Relaxed structures: HfSn3S5Se3

Sheets with different numbers of layers were taken from layered HfSn3S5Se3, stacked as in the bulk. Each sheet stands free in vacuum, and its atoms and in-plane lattice relaxed.

HfSn3S5Se3 (Pm), relaxed in HSE06+D3 (VASP):
{"group": "Pm", "cell": {"a": 8.895, "b": 3.697, "c": 8.999, "beta": 91.86}, "sites": [["Hf", "1b", 0.7357, 0.5, 0.2323], ["S", "1a", 0.4492, 0, 0.7882], ["S", "1a", 0.5454, 0, 0.2164], ["S", "1b", 0.2005, 0.5, 0.0304], ["S", "1b", 0.3068, 0.5, 0.4708], ["S", "1b", 0.7987, 0.5, 0.9636], ["Se", "1a", 0.0397, 0, 0.7072], ["Se", "1a", 0.9528, 0, 0.2901], ["Se", "1b", 0.714, 0.5, 0.5372], ["Sn", "1a", 0.0013, 0, 0.0029], ["Sn", "1a", 0.5031, 0, 0.5088], ["Sn", "1b", 0.2528, 0.5, 0.7521]]}

HfSn3S5Se3 (Pm), relaxed in rVV10 (our DFT code):
{"group": "Pm", "cell": {"a": 8.844, "b": 3.79, "c": 8.964, "beta": 95.6}, "sites": [["Hf", "1b", 0.7294, 0.5, 0.2243], ["S", "1a", 0.4594, 0, 0.7969], ["S", "1a", 0.5387, 0, 0.2048], ["S", "1b", 0.2123, 0.5, 0.0411], ["S", "1b", 0.2974, 0.5, 0.4631], ["S", "1b", 0.7912, 0.5, 0.9577], ["Se", "1a", 0.0315, 0, 0.7015], ["Se", "1a", 0.9564, 0, 0.2986], ["Se", "1b", 0.722, 0.5, 0.5395], ["Sn", "1a", 0.005, 0, 0.0082], ["Sn", "1a", 0.5021, 0, 0.5098], ["Sn", "1b", 0.2547, 0.5, 0.7545]]}

HfSn3S5Se3 (Pm), relaxed in r2SCAN+rVV10+SOC (our DFT code):
{"group": "Pm", "cell": {"a": 8.827, "b": 3.711, "c": 8.928, "beta": 93.22}, "sites": [["Hf", "1b", 0.7351, 0.5, 0.2317], ["S", "1a", 0.4538, 0, 0.7914], ["S", "1a", 0.5423, 0, 0.2125], ["S", "1b", 0.205, 0.5, 0.0349], ["S", "1b", 0.3017, 0.5, 0.4671], ["S", "1b", 0.7958, 0.5, 0.9611], ["Se", "1a", 0.0372, 0, 0.7043], ["Se", "1a", 0.9556, 0, 0.2934], ["Se", "1b", 0.7158, 0.5, 0.5397], ["Sn", "1a", 0.0022, 0, 0.0036], ["Sn", "1a", 0.5017, 0, 0.5074], ["Sn", "1b", 0.2539, 0.5, 0.7529]]}

A sheet of HfSn3S5Se3 (Pm), 1 layer, relaxed in HSE06+D3 (VASP):
12
Lattice="12.8475 0 0 0 3.6984 0 0 0 16.1616" pbc="T T F"
Se 5.309 1.849 6.449
Se 2.16 0 6.535
S 8.644 0 6.603
S 11.765 1.849 6.669
Sn 6.462 0 7.947
Sn 0.009 0 8.076
Sn 9.632 1.849 8.08
Hf 3.187 1.849 8.224
S 7.437 1.849 9.435
S 4.298 0 9.505
S 1.063 1.849 9.56
Se 10.694 0 9.692

A sheet of HfSn3S5Se3 (Pm), 1 layer, relaxed in rVV10 (our DFT code):
12
Lattice="13.1181 0 0 0 3.7782 0 0 0 16.1616" pbc="T T F"
Se 5.349 1.889 6.448
S 8.816 0 6.514
Se 2.263 0 6.567
S 12.02 1.889 6.579
Sn 6.607 0 7.916
Sn 0.021 0 8.028
Sn 9.842 1.889 8.027
Hf 3.243 1.889 8.363
S 7.609 1.889 9.444
S 4.389 0 9.591
S 1.067 1.889 9.608
Se 10.924 0 9.689

A sheet of HfSn3S5Se3 (Pm), 1 layer, relaxed in r2SCAN+D3(BJ) (our DFT code):
12
Lattice="12.8894 0 0 0 3.7124 0 0 0 16.1616" pbc="T T F"
Se 5.329 1.856 6.444
Se 2.166 0 6.531
S 8.671 0 6.595
S 11.8 1.856 6.656
Sn 6.484 0 7.951
Sn 0.006 0 8.073
Sn 9.662 1.856 8.082
Hf 3.197 1.856 8.223
S 7.464 1.856 9.45
S 4.313 0 9.505
S 1.069 1.856 9.563
Se 10.73 0 9.701

A sheet of HfSn3S5Se3 (Pm), 1 layer, relaxed in r2SCAN+rVV10+SOC (our DFT code):
12
Lattice="12.8769 0 0 0 3.7086 0 0 0 16.1616" pbc="T T F"
Se 5.322 1.854 6.444
Se 2.166 0 6.531
S 8.662 0 6.593
S 11.79 1.854 6.655
Sn 6.476 0 7.952
Sn 0.007 0 8.074
Sn 9.653 1.854 8.081
Hf 3.195 1.854 8.222
S 4.309 0 9.507
S 7.456 1.854 9.451
S 1.069 1.854 9.564
Se 10.719 0 9.701

A sheet of HfSn3S5Se3 (Pm), 2 layers, relaxed in HSE06+D3 (VASP):
24
Lattice="12.8496 0 0 0 3.6976 0 0 0 22.1425" pbc="T T F"
Se 5.28 1.849 6.332
Se 2.157 0 6.411
S 8.608 0 6.449
S 11.748 1.849 6.505
Sn 6.439 0 7.825
Sn 12.84 0 7.914
Sn 9.608 1.849 7.911
Hf 3.167 1.849 8.117
S 7.427 1.849 9.298
S 4.28 0 9.394
S 1.029 1.849 9.414
Se 10.673 0 9.517
Se 11.678 1.849 12.603
S 2.151 0 12.715
Se 8.539 0 12.665
S 5.289 1.849 12.766
Sn 12.833 0 14.091
Sn 6.376 0 14.177
Sn 3.155 1.849 14.176
Hf 9.553 1.849 14.366
S 10.662 0 15.648
S 0.974 1.849 15.564
S 7.417 1.849 15.674
Se 4.215 0 15.789

A sheet of HfSn3S5Se3 (Pm), 2 layers, relaxed in rVV10 (our DFT code):
24
Lattice="13.1535 0 0 0 3.7847 0 0 0 22.1425" pbc="T T F"
Se 2.263 0 6.539
S 8.815 0 6.519
Se 5.364 1.892 6.452
S 12.029 1.892 6.558
Sn 6.604 0 7.943
Sn 0.014 0 7.991
Sn 9.846 1.892 8.015
Hf 3.242 1.892 8.335
S 7.615 1.892 9.464
S 4.372 0 9.582
S 1.067 1.892 9.573
Se 10.948 0 9.667
S 2.183 0 12.513
Se 8.776 0 12.542
S 5.407 1.892 12.545
Se 11.895 1.892 12.483
Sn 6.524 0 13.992
Sn 13.145 0 13.956
Sn 3.23 1.892 14.006
Hf 9.756 1.892 14.351
S 1.01 1.892 15.466
S 10.882 0 15.591
S 7.572 1.892 15.574
Se 4.316 0 15.663

A sheet of HfSn3S5Se3 (Pm), 2 layers, relaxed in r2SCAN+D3(BJ) (our DFT code):
24
Lattice="12.8955 0 0 0 3.7124 0 0 0 22.1425" pbc="T T F"
Se 5.295 1.856 6.409
Se 2.163 0 6.484
S 8.628 0 6.515
S 11.781 1.856 6.562
Sn 6.456 0 7.911
Sn 12.88 0 7.979
Sn 9.635 1.856 7.983
Hf 3.174 1.856 8.198
S 7.453 1.856 9.394
S 4.29 0 9.479
S 1.031 1.856 9.49
Se 10.708 0 9.595
Se 11.73 1.856 12.537
S 2.157 0 12.625
Se 8.575 0 12.585
S 5.311 1.856 12.665
Sn 12.887 0 14.033
Sn 6.4 0 14.09
Sn 3.172 1.856 14.092
Hf 9.591 1.856 14.296
S 0.994 1.856 15.509
S 10.702 0 15.581
S 7.447 1.856 15.597
Se 4.235 0 15.712

A sheet of HfSn3S5Se3 (Pm), 2 layers, relaxed in r2SCAN+rVV10+SOC (our DFT code):
24
Lattice="12.889 0 0 0 3.7106 0 0 0 22.1425" pbc="T T F"
Se 5.303 1.855 6.4
Se 2.175 0 6.477
S 8.637 0 6.505
S 11.79 1.855 6.556
Sn 6.464 0 7.902
Sn 12.888 0 7.976
Sn 9.643 1.855 7.975
Hf 3.186 1.855 8.189
S 7.461 1.855 9.387
S 4.3 0 9.473
S 1.044 1.855 9.487
Se 10.712 0 9.591
Se 11.713 1.855 12.539
S 2.144 0 12.633
Se 8.558 0 12.587
S 5.296 1.855 12.673
Sn 12.866 0 14.042
Sn 6.384 0 14.101
Sn 3.157 1.855 14.102
Hf 9.574 1.855 14.294
S 0.979 1.855 15.52
S 10.681 0 15.585
S 7.434 1.855 15.604
Se 4.22 0 15.723
